Relaxed structures: Co2AsSb

Films of Co2AsSb with (010) faces were cut to different thicknesses. Each has the bulk's composition, and bare surfaces. Indices refer to the conventional cell of the ordered crystal (Cm). On the hexagonal axes of the simpler crystal in which As and Sb aren't told apart, (010) is of the type {10-10}. The in-plane lattice was held at the bulk's, and all atoms relaxed.

The (010) surface of Co2AsSb (Cm), 5.5 Å film, relaxed in PBEsol:
12
Lattice="5.1023 0 0 -0.0869 6.3017 0 0 0 16.8944" pbc="T T F"
Sb 1.101 2.005 6.563
As 3.672 4.306 6.664
Co 2.493 6.263 6.726
Co -0.022 6.038 7.014
Sb 3.833 1.193 8.447
Co 2.49 3.21 8.447
Co 5.046 3.53 8.447
As 1.51 5.257 8.447
Co -0.022 6.038 9.881
As 3.672 4.306 10.23
Co 2.493 6.263 10.169
Sb 1.101 2.005 10.332

The (010) surface of Co2AsSb (Cm), 11.0 Å film, relaxed in PBEsol:
24
Lattice="5.1023 0 0 -0.0869 6.3017 0 0 0 22.3748" pbc="T T F"
As 3.763 4.246 6.433
Sb 1.256 1.824 6.463
Co 2.415 5.963 7.023
Co -0.036 5.971 7.057
Co 2.508 3.422 8.268
Co 5.045 3.427 8.262
Sb 3.803 1.199 8.373
As 1.215 5.294 8.749
Sb 1.241 2.186 10.123
As 3.772 4.239 10.212
Co 2.607 0.025 10.384
Co 5.053 0.015 10.373
Co 2.564 3.176 11.991
Co 5.009 3.166 12.002
As 3.816 1.088 12.163
Sb 1.198 5.337 12.252
As 1.259 2.143 13.626
Sb 3.76 4.35 14.002
Co 2.551 0.271 14.107
Co 5.088 0.276 14.112
Co 0.008 2.82 15.318
Co 2.459 2.812 15.352
As 3.806 1.095 15.942
Sb 1.213 4.975 15.912

The (010) surface of Co2AsSb (Cm), 16.4 Å film, relaxed in PBEsol:
36
Lattice="5.1023 0 0 -0.0869 6.3017 0 0 0 27.8552" pbc="T T F"
As 3.791 4.201 6.445
Sb 1.182 1.787 6.462
Co 2.41 5.927 6.96
Co -0.062 5.948 7.127
Co 2.46 3.339 8.194
Sb 3.73 1.185 8.358
Co 5.007 3.442 8.356
As 1.302 5.249 8.726
Sb 1.171 2.168 10.197
As 3.727 4.208 10.205
Co 4.949 6.242 10.222
Co 2.584 0.01 10.412
Co 2.621 3.192 11.964
As 3.813 1.112 12.059
Sb 1.079 5.282 12.175
Co 0.063 2.972 12.358
Co 2.603 0.148 13.928
Co 0.02 0.505 13.928
As 1.589 2.22 13.928
Sb 3.775 4.334 13.928
Co 0.063 2.972 15.498
Sb 1.079 5.282 15.68
As 3.813 1.112 15.796
Co 2.621 3.192 15.891
Co 2.584 0.01 17.443
As 3.727 4.208 17.65
Co 4.949 6.242 17.633
Sb 1.171 2.168 17.658
As 1.302 5.249 19.129
Sb 3.73 1.185 19.498
Co 5.007 3.442 19.499
Co 2.46 3.339 19.661
Co -0.062 5.948 20.728
Co 2.41 5.927 20.895
Sb 1.182 1.787 21.393
As 3.791 4.201 21.411
